Relaxed structures: AgHg2InS4

In AgHg2InS4, one Hg atom in 8 was replaced by Al, Zn or Bi. All runs used one cell of 32 atoms, in which the atoms and the lattice relaxed.

Al substituting for Hg in AgHg2InS4 (I-42m), 1 in 8, relaxed in r2SCAN:
{"group": "I-4", "cell": {"a": 8.354, "c": 23.0}, "sites": [["Ag", "8g", 0.2402, 0.7443, 0.8725], ["Al", "2d", 0, 0.5, 0.75], ["Hg", "2a", 0, 0, 0], ["Hg", "2b", 0, 0, 0.5], ["Hg", "2c", 0, 0.5, 0.25], ["Hg", "4e", 0, 0, 0.2551], ["Hg", "4f", 0, 0.5, 0.0094], ["In", "8g", 0.2386, 0.7474, 0.6253], ["S", "8g", 0.0006, 0.7427, 0.5617], ["S", "8g", 0.0036, 0.2527, 0.3158], ["S", "8g", 0.0065, 0.7592, 0.07], ["S", "8g", 0.0093, 0.2743, 0.8063]]}

Al substituting for Hg in AgHg2InS4 (I-42m), 1 in 8, relaxed in PBEsol:
{"group": "I-4", "cell": {"a": 8.241, "c": 22.96}, "sites": [["Ag", "8g", 0.2394, 0.743, 0.8723], ["Al", "2d", 0, 0.5, 0.75], ["Hg", "2a", 0, 0, 0], ["Hg", "2b", 0, 0, 0.5], ["Hg", "2c", 0, 0.5, 0.25], ["Hg", "4e", 0, 0, 0.255], ["Hg", "4f", 0, 0.5, 0.0082], ["In", "8g", 0.2408, 0.7484, 0.625], ["S", "8g", 0.0004, 0.747, 0.3159], ["S", "8g", 0.0013, 0.7584, 0.0696], ["S", "8g", 0.0018, 0.2568, 0.5621], ["S", "8g", 0.0064, 0.2709, 0.8067]]}

Al substituting for Hg in AgHg2InS4 (I-42m), 1 in 8, relaxed in r2SCAN+D3(BJ):
{"group": "I-4", "cell": {"a": 8.307, "c": 22.873}, "sites": [["Ag", "8g", 0.2394, 0.7435, 0.8722], ["Al", "2d", 0, 0.5, 0.75], ["Hg", "2a", 0, 0, 0], ["Hg", "2b", 0, 0, 0.5], ["Hg", "2c", 0, 0.5, 0.25], ["Hg", "4e", 0, 0, 0.2544], ["Hg", "4f", 0, 0.5, 0.0101], ["In", "8g", 0.2382, 0.7478, 0.6251], ["S", "8g", 0.0001, 0.258, 0.5614], ["S", "8g", 0.0029, 0.2523, 0.3158], ["S", "8g", 0.0057, 0.7598, 0.0703], ["S", "8g", 0.0095, 0.274, 0.8063]]}

Zn substituting for Hg in AgHg2InS4 (I-42m), 1 in 8, relaxed in r2SCAN:
{"group": "I-4", "cell": {"a": 8.308, "c": 23.045}, "sites": [["Ag", "8g", 0.2406, 0.7457, 0.8723], ["Hg", "2a", 0, 0, 0], ["Hg", "2b", 0, 0, 0.5], ["Hg", "2c", 0, 0.5, 0.25], ["Hg", "4e", 0, 0, 0.2492], ["Hg", "4f", 0, 0.5, 0.0055], ["In", "8g", 0.2435, 0.747, 0.6264], ["S", "8g", 0.003, 0.7457, 0.563], ["S", "8g", 0.0031, 0.2495, 0.3149], ["S", "8g", 0.0054, 0.7553, 0.0679], ["S", "8g", 0.0085, 0.2665, 0.8083], ["Zn", "2d", 0, 0.5, 0.75]]}

Zn substituting for Hg in AgHg2InS4 (I-42m), 1 in 8, relaxed in PBEsol:
{"group": "I-4", "cell": {"a": 8.214, "c": 22.926}, "sites": [["Ag", "8g", 0.2409, 0.7456, 0.8725], ["Hg", "2a", 0, 0, 0], ["Hg", "2b", 0, 0, 0.5], ["Hg", "2c", 0, 0.5, 0.25], ["Hg", "4e", 0, 0, 0.2495], ["Hg", "4f", 0, 0.5, 0.0049], ["In", "8g", 0.2445, 0.7471, 0.6264], ["S", "8g", 0, 0.7461, 0.5632], ["S", "8g", 0.0003, 0.7501, 0.315], ["S", "8g", 0.0015, 0.7549, 0.0677], ["S", "8g", 0.0049, 0.2657, 0.8086], ["Zn", "2d", 0, 0.5, 0.75]]}

Zn substituting for Hg in AgHg2InS4 (I-42m), 1 in 8, relaxed in r2SCAN+D3(BJ):
{"group": "I-4", "cell": {"a": 8.263, "c": 22.912}, "sites": [["Ag", "8g", 0.24, 0.7453, 0.8722], ["Hg", "2a", 0, 0, 0], ["Hg", "2b", 0, 0, 0.5], ["Hg", "2c", 0, 0.5, 0.25], ["Hg", "4e", 0, 0, 0.2489], ["Hg", "4f", 0, 0.5, 0.006], ["In", "8g", 0.2432, 0.7472, 0.6264], ["S", "8g", 0.0024, 0.2494, 0.3149], ["S", "8g", 0.0024, 0.7453, 0.5628], ["S", "8g", 0.0047, 0.7557, 0.0681], ["S", "8g", 0.0085, 0.2667, 0.8082], ["Zn", "2d", 0, 0.5, 0.75]]}

Bi substituting for Hg in AgHg2InS4 (I-42m), 1 in 8, relaxed in r2SCAN:
{"group": "I-4", "cell": {"a": 8.438, "c": 23.323}, "sites": [["Ag", "8g", 0.2469, 0.2505, 0.6249], ["Bi", "2d", 0, 0.5, 0.75], ["Hg", "2a", 0, 0, 0], ["Hg", "2b", 0, 0, 0.5], ["Hg", "2c", 0, 0.5, 0.25], ["Hg", "4e", 0, 0, 0.2567], ["Hg", "4f", 0, 0.5, 0.5014], ["In", "8g", 0.2439, 0.2555, 0.3783], ["S", "8g", 0.0001, 0.2513, 0.0634], ["S", "8g", 0.0048, 0.254, 0.3156], ["S", "8g", 0.0069, 0.7505, 0.5648], ["S", "8g", 0.0094, 0.2363, 0.817]]}

Bi substituting for Hg in AgHg2InS4 (I-42m), 1 in 8, relaxed in PBEsol:
{"group": "I-4", "cell": {"a": 8.32, "c": 23.273}, "sites": [["Ag", "8g", 0.246, 0.25, 0.6251], ["Bi", "2d", 0, 0.5, 0.75], ["Hg", "2a", 0, 0, 0], ["Hg", "2b", 0, 0, 0.5], ["Hg", "2c", 0, 0.5, 0.25], ["Hg", "4e", 0, 0, 0.2557], ["Hg", "4f", 0, 0.5, 0.501], ["In", "8g", 0.2433, 0.2552, 0.3784], ["S", "8g", 0.0013, 0.2536, 0.3154], ["S", "8g", 0.0034, 0.7504, 0.5646], ["S", "8g", 0.004, 0.2511, 0.0636], ["S", "8g", 0.0057, 0.2351, 0.8177]]}

Bi substituting for Hg in AgHg2InS4 (I-42m), 1 in 8, relaxed in r2SCAN+D3(BJ):
{"group": "I-4", "cell": {"a": 8.393, "c": 23.187}, "sites": [["Ag", "8g", 0.246, 0.2516, 0.6252], ["Bi", "2d", 0, 0.5, 0.75], ["Hg", "2a", 0, 0, 0], ["Hg", "2b", 0, 0, 0.5], ["Hg", "2c", 0, 0.5, 0.25], ["Hg", "4e", 0, 0, 0.257], ["Hg", "4f", 0, 0.5, 0.5014], ["In", "8g", 0.2436, 0.2562, 0.3785], ["S", "8g", 0.0017, 0.2514, 0.0634], ["S", "8g", 0.004, 0.2544, 0.3157], ["S", "8g", 0.0068, 0.7505, 0.5649], ["S", "8g", 0.0097, 0.2354, 0.8169]]}
